Relaxed structures: GeTe

In GeTe, one Ge atom in 16 was replaced by Mo, Ru or Cd. All runs used one cell of 32 atoms, in which the atoms and the lattice relaxed.

GeTe (R3m), relaxed in vdW-DF3-opt1 (Quantum ESPRESSO):
{"group": "R3m", "cell": {"a": 4.181, "c": 10.655}, "sites": [["Ge", "3a", 0, 0, 0.0047], ["Te", "3a", 0, 0, 0.5319]]}

Mo substituting for Ge in GeTe (R3m), 1 in 16, spin-polarized, relaxed in r2SCAN (our DFT code):
{"group": "R3m", "cell": {"a": 16.741, "c": 10.887}, "sites": [["Ge", "9b", 0.0047, 0.5023, 0.9946], ["Ge", "9b", 0.0829, 0.1658, 0.6686], ["Ge", "9b", 0.1655, 0.0827, 0.33], ["Ge", "18c", 0.001, 0.2517, 0.0003], ["Mo", "3a", 0, 0, 0.9741], ["Te", "3a", 0, 0, 0.4646], ["Te", "9b", 0.0006, 0.5003, 0.4666], ["Te", "9b", 0.0821, 0.1642, 0.1285], ["Te", "9b", 0.16, 0.08, 0.8079], ["Te", "18c", 0.0008, 0.2491, 0.4642]]}

Mo substituting for Ge in GeTe (R3m), 1 in 16, spin-polarized, relaxed in PBEsol (our DFT code) (doubtful):
{"group": "R3m", "cell": {"a": 16.477, "c": 10.487}, "sites": [["Ge", "9b", 0.0837, 0.1675, 0.6551], ["Ge", "9b", 0.1667, 0.0834, 0.3234], ["Ge", "9b", 0.1671, 0.3343, 0.3315], ["Ge", "18c", 0.002, 0.251, 0.9928], ["Mo", "3a", 0, 0, 0.9827], ["Te", "3a", 0, 0, 0.4693], ["Te", "9b", 0.0005, 0.5002, 0.4702], ["Te", "9b", 0.0793, 0.1587, 0.1302], ["Te", "9b", 0.1549, 0.0774, 0.812], ["Te", "18c", 0.0834, 0.4167, 0.1397]]}

Mo substituting for Ge in GeTe (R3m), 1 in 16, spin-polarized, relaxed in HSE06 (our DFT code):
{"group": "R3m", "cell": {"a": 16.703, "c": 10.779}, "sites": [["Ge", "9b", 0.0053, 0.5027, 0.9932], ["Ge", "9b", 0.0831, 0.1663, 0.6672], ["Ge", "9b", 0.1652, 0.0826, 0.3293], ["Ge", "18c", 0.0004, 0.2513, 0.9992], ["Mo", "3a", 0, 0, 0.9738], ["Te", "3a", 0, 0, 0.4659], ["Te", "9b", 0.0006, 0.5003, 0.4676], ["Te", "9b", 0.0819, 0.1638, 0.1294], ["Te", "9b", 0.1606, 0.0803, 0.8085], ["Te", "18c", 0.0008, 0.2492, 0.4656]]}

Ru substituting for Ge in GeTe (R3m), 1 in 16, relaxed in r2SCAN (our DFT code):
{"group": "R3m", "cell": {"a": 16.574, "c": 10.957}, "sites": [["Ge", "9b", 0.0835, 0.167, 0.664], ["Ge", "9b", 0.165, 0.0825, 0.3275], ["Ge", "9b", 0.1689, 0.3377, 0.3433], ["Ge", "18c", 0.0008, 0.2506, 0.9995], ["Ru", "3a", 0, 0, 0.9798], ["Te", "3a", 0, 0, 0.4627], ["Te", "9b", 0.0007, 0.5004, 0.4652], ["Te", "9b", 0.0763, 0.1526, 0.1162], ["Te", "9b", 0.1531, 0.0765, 0.809], ["Te", "18c", 0.0835, 0.4163, 0.1334]]}

Ru substituting for Ge in GeTe (R3m), 1 in 16, relaxed in PBEsol (our DFT code):
{"group": "R3m", "cell": {"a": 16.487, "c": 10.356}, "sites": [["Ge", "9b", 0.0832, 0.1664, 0.6563], ["Ge", "9b", 0.1658, 0.0829, 0.3207], ["Ge", "9b", 0.1678, 0.3356, 0.3319], ["Ge", "18c", 0.0013, 0.2509, 0.9921], ["Ru", "3a", 0, 0, 0.981], ["Te", "3a", 0, 0, 0.4712], ["Te", "9b", 0.0004, 0.5002, 0.4724], ["Te", "9b", 0.0765, 0.1529, 0.1248], ["Te", "9b", 0.1522, 0.0761, 0.8172], ["Te", "18c", 0.0833, 0.4166, 0.1399]]}

Ru substituting for Ge in GeTe (R3m), 1 in 16, relaxed in HSE06 (our DFT code):
{"group": "R3m", "cell": {"a": 16.545, "c": 10.863}, "sites": [["Ge", "9b", 0.0835, 0.1671, 0.6632], ["Ge", "9b", 0.1647, 0.0823, 0.3262], ["Ge", "9b", 0.1687, 0.3374, 0.3423], ["Ge", "18c", 0.0004, 0.2502, 0.9989], ["Ru", "3a", 0, 0, 0.9783], ["Te", "3a", 0, 0, 0.4633], ["Te", "9b", 0.0007, 0.5004, 0.466], ["Te", "9b", 0.0763, 0.1525, 0.1176], ["Te", "9b", 0.1529, 0.0765, 0.8096], ["Te", "18c", 0.0833, 0.4162, 0.1341]]}

Cd substituting for Ge in GeTe (R3m), 1 in 16, relaxed in r2SCAN (our DFT code):
{"group": "R3m", "cell": {"a": 16.764, "c": 11.077}, "sites": [["Cd", "3a", 0, 0, 0.0046], ["Ge", "9b", 0.083, 0.1659, 0.6668], ["Ge", "9b", 0.166, 0.083, 0.3301], ["Ge", "9b", 0.1672, 0.3344, 0.3321], ["Ge", "18c", 0.0014, 0.2525, 0.0005], ["Te", "3a", 0, 0, 0.461], ["Te", "9b", 0.0008, 0.5004, 0.4636], ["Te", "9b", 0.0871, 0.1742, 0.1325], ["Te", "9b", 0.1627, 0.0814, 0.7996], ["Te", "18c", 0.0012, 0.2496, 0.4619]]}

Cd substituting for Ge in GeTe (R3m), 1 in 16, relaxed in PBEsol (our DFT code):
{"group": "R3m", "cell": {"a": 16.664, "c": 10.45}, "sites": [["Cd", "3a", 0, 0, 0.9944], ["Ge", "9b", 0.0829, 0.1659, 0.6597], ["Ge", "9b", 0.1665, 0.0833, 0.3246], ["Ge", "9b", 0.1669, 0.3338, 0.3233], ["Ge", "18c", 0.001, 0.2513, 0.9934], ["Te", "3a", 0, 0, 0.4696], ["Te", "9b", 0.0002, 0.5001, 0.4704], ["Te", "9b", 0.0857, 0.1713, 0.1402], ["Te", "9b", 0.1645, 0.0823, 0.8055], ["Te", "18c", 0.0009, 0.25, 0.4698]]}

Cd substituting for Ge in GeTe (R3m), 1 in 16, relaxed in vdW-DF3-opt1 (Quantum ESPRESSO):
{"group": "R3m", "cell": {"a": 16.746, "c": 10.623}, "sites": [["Cd", "3a", 0, 0, 0.9969], ["Ge", "9b", 0.083, 0.166, 0.6616], ["Ge", "9b", 0.1663, 0.0831, 0.3263], ["Ge", "9b", 0.167, 0.3339, 0.3257], ["Ge", "18c", 0.001, 0.2515, 0.9952], ["Te", "3a", 0, 0, 0.4675], ["Te", "9b", 0.0003, 0.5001, 0.4685], ["Te", "9b", 0.0861, 0.1722, 0.1384], ["Te", "9b", 0.1639, 0.082, 0.804], ["Te", "18c", 0.0009, 0.2499, 0.4676]]}

Cd substituting for Ge in GeTe (R3m), 1 in 16, relaxed in HSE06 (our DFT code):
{"group": "R3m", "cell": {"a": 16.73, "c": 10.957}, "sites": [["Cd", "3a", 0, 0, 0.0065], ["Ge", "9b", 0.083, 0.166, 0.6651], ["Ge", "9b", 0.1661, 0.083, 0.329], ["Ge", "9b", 0.1672, 0.3344, 0.3311], ["Ge", "18c", 0.0011, 0.2522, 0.9992], ["Te", "3a", 0, 0, 0.4622], ["Te", "9b", 0.0008, 0.5004, 0.4645], ["Te", "9b", 0.0873, 0.1747, 0.1343], ["Te", "9b", 0.1627, 0.0813, 0.8001], ["Te", "18c", 0.0011, 0.2497, 0.463]]}

Cd substituting for Ge in GeTe (R3m), 1 in 16, relaxed in LDA (CP2K):
{"group": "R3m", "cell": {"a": 16.577, "c": 10.502}, "sites": [["Cd", "3a", 0, 0, 0.9959], ["Ge", "9b", 0.0829, 0.1659, 0.6617], ["Ge", "9b", 0.1663, 0.0832, 0.3262], ["Ge", "9b", 0.1668, 0.3337, 0.3253], ["Ge", "18c", 0.0012, 0.2514, 0.9954], ["Te", "3a", 0, 0, 0.4674], ["Te", "9b", 0.0003, 0.5001, 0.4685], ["Te", "9b", 0.0858, 0.1717, 0.1383], ["Te", "9b", 0.1642, 0.0821, 0.804], ["Te", "18c", 0.0009, 0.2499, 0.4678]]}
